Relaxed structures: Ba2NCl

In Ba2NCl, one Cl atom in 7 was replaced by S, Te or I. All runs used one cell of 28 atoms, in which the atoms and the lattice relaxed.

Ba2NCl (R-3m), relaxed in r2SCAN+D3(BJ):
{"group": "R-3m", "cell": {"a": 4.08, "c": 22.777}, "sites": [["Ba", "6c", 0, 0, 0.2688], ["Cl", "3b", 0, 0, 0.5], ["N", "3a", 0, 0, 0]]}

Ba2NCl (R-3m), relaxed in HSE06:
{"group": "R-3m", "cell": {"a": 4.099, "c": 22.853}, "sites": [["Ba", "6c", 0, 0, 0.2694], ["Cl", "3b", 0, 0, 0.5], ["N", "3a", 0, 0, 0]]}

S substituting for Cl in Ba2NCl (R-3m), 1 in 7, spin-polarized, relaxed in r2SCAN:
{"group": "R-3", "cell": {"a": 10.947, "c": 22.437}, "sites": [["Ba", "6c", 0, 0, 0.2296], ["Ba", "18f", 0.0463, 0.2395, 0.4362], ["Ba", "18f", 0.049, 0.234, 0.9017], ["Cl", "18f", 0.0412, 0.2308, 0.6663], ["N", "3b", 0, 0, 0.5], ["N", "18f", 0.055, 0.2383, 0.1655], ["S", "3a", 0, 0, 0]]}

S substituting for Cl in Ba2NCl (R-3m), 1 in 7, spin-polarized, relaxed in PBEsol:
{"group": "R-3", "cell": {"a": 10.798, "c": 22.18}, "sites": [["Ba", "6c", 0, 0, 0.2299], ["Ba", "18f", 0.0463, 0.2393, 0.4359], ["Ba", "18f", 0.0493, 0.2343, 0.9021], ["Cl", "18f", 0.0408, 0.2309, 0.6662], ["N", "3b", 0, 0, 0.5], ["N", "18f", 0.0565, 0.238, 0.165], ["S", "3a", 0, 0, 0]]}

S substituting for Cl in Ba2NCl (R-3m), 1 in 7, spin-polarized, relaxed in r2SCAN+D3(BJ):
{"group": "R-3", "cell": {"a": 10.887, "c": 22.336}, "sites": [["Ba", "6c", 0, 0, 0.2299], ["Ba", "18f", 0.0463, 0.2394, 0.436], ["Ba", "18f", 0.0491, 0.2345, 0.9018], ["Cl", "18f", 0.0413, 0.2308, 0.6663], ["N", "3b", 0, 0, 0.5], ["N", "18f", 0.0544, 0.2384, 0.1657], ["S", "3a", 0, 0, 0]]}

Te substituting for Cl in Ba2NCl (R-3m), 1 in 7, spin-polarized, relaxed in r2SCAN:
{"group": "R-3", "cell": {"a": 10.978, "c": 22.846}, "sites": [["Ba", "6c", 0, 0, 0.2306], ["Ba", "18f", 0.0427, 0.2352, 0.4349], ["Ba", "18f", 0.0467, 0.242, 0.8969], ["Cl", "18f", 0.0399, 0.2299, 0.6669], ["N", "3b", 0, 0, 0.5], ["N", "18f", 0.0569, 0.2416, 0.1682], ["Te", "3a", 0, 0, 0]]}

Te substituting for Cl in Ba2NCl (R-3m), 1 in 7, spin-polarized, relaxed in PBEsol:
{"group": "R-3", "cell": {"a": 10.823, "c": 22.572}, "sites": [["Ba", "6c", 0, 0, 0.2692], ["Ba", "18f", 0.0425, 0.8072, 0.9346], ["Ba", "18f", 0.0471, 0.8048, 0.3971], ["Cl", "18f", 0.0399, 0.8095, 0.1668], ["N", "3a", 0, 0, 0], ["N", "18f", 0.0583, 0.8166, 0.668], ["Te", "3b", 0, 0, 0.5]]}

Te substituting for Cl in Ba2NCl (R-3m), 1 in 7, spin-polarized, relaxed in r2SCAN+D3(BJ):
{"group": "R-3", "cell": {"a": 10.915, "c": 22.746}, "sites": [["Ba", "6c", 0, 0, 0.2307], ["Ba", "18f", 0.0423, 0.235, 0.4347], ["Ba", "18f", 0.0471, 0.2424, 0.897], ["Cl", "18f", 0.0398, 0.23, 0.6669], ["N", "3b", 0, 0, 0.5], ["N", "18f", 0.0571, 0.2416, 0.1682], ["Te", "3a", 0, 0, 0]]}

I substituting for Cl in Ba2NCl (R-3m), 1 in 7, relaxed in r2SCAN:
{"group": "R-3", "cell": {"a": 10.902, "c": 23.204}, "sites": [["Ba", "6c", 0, 0, 0.27], ["Ba", "18f", 0.0439, 0.8088, 0.9351], ["Ba", "18f", 0.0468, 0.8015, 0.3949], ["Cl", "18f", 0.0452, 0.8089, 0.167], ["I", "3b", 0, 0, 0.5], ["N", "3a", 0, 0, 0], ["N", "18f", 0.0541, 0.8134, 0.667]]}

I substituting for Cl in Ba2NCl (R-3m), 1 in 7, relaxed in PBEsol:
{"group": "R-3", "cell": {"a": 10.749, "c": 22.946}, "sites": [["Ba", "6c", 0, 0, 0.2697], ["Ba", "18f", 0.0439, 0.8088, 0.9348], ["Ba", "18f", 0.0473, 0.8019, 0.3953], ["Cl", "18f", 0.0453, 0.8085, 0.1669], ["I", "3b", 0, 0, 0.5], ["N", "3a", 0, 0, 0], ["N", "18f", 0.0548, 0.8143, 0.6667]]}

I substituting for Cl in Ba2NCl (R-3m), 1 in 7, relaxed in r2SCAN+D3(BJ):
{"group": "R-3", "cell": {"a": 10.839, "c": 23.101}, "sites": [["Ba", "6c", 0, 0, 0.2699], ["Ba", "18f", 0.0437, 0.8087, 0.9349], ["Ba", "18f", 0.0472, 0.8015, 0.3952], ["Cl", "18f", 0.045, 0.8087, 0.1669], ["I", "3b", 0, 0, 0.5], ["N", "3a", 0, 0, 0], ["N", "18f", 0.0545, 0.8139, 0.6667]]}

I substituting for Cl in Ba2NCl (R-3m), 1 in 7, relaxed in HSE06:
{"group": "R-3", "cell": {"a": 10.891, "c": 23.182}, "sites": [["Ba", "6c", 0, 0, 0.2298], ["Ba", "18f", 0.0444, 0.2353, 0.4356], ["Ba", "18f", 0.0462, 0.2445, 0.8945], ["Cl", "18f", 0.0456, 0.2365, 0.6669], ["I", "3a", 0, 0, 0], ["N", "3b", 0, 0, 0.5], ["N", "18f", 0.0533, 0.2409, 0.1673]]}
